Relaxed structures: SnGe2O6

In SnGe2O6, every Sn atom was replaced by Zr or Hf. Each began in the structure of SnGe2O6, and the atoms and the lattice relaxed within its symmetry.

SnGe2O6 (C222), unstable to distortion according to a learned potential, relaxed in PBEsol (GPAW):
{"group": "C222", "cell": {"a": 5.513, "b": 9.81, "c": 6.154}, "sites": [["Ge", "4k", 0.25, 0.25, 0.3378], ["O", "4h", 0, 0.2066, 0.5], ["O", "8l", 0.2224, 0.3972, 0.1777], ["Sn", "2b", 0, 0.5, 0]]}

ZrGe2O6 (C222), unstable to distortion according to a learned potential, relaxed in PBEsol (GPAW):
{"group": "C222", "cell": {"a": 5.473, "b": 10.249, "c": 6.257}, "sites": [["Ge", "4k", 0.25, 0.25, 0.3433], ["O", "4h", 0, 0.1986, 0.5], ["O", "8l", 0.1894, 0.3864, 0.1826], ["Zr", "2b", 0, 0.5, 0]]}
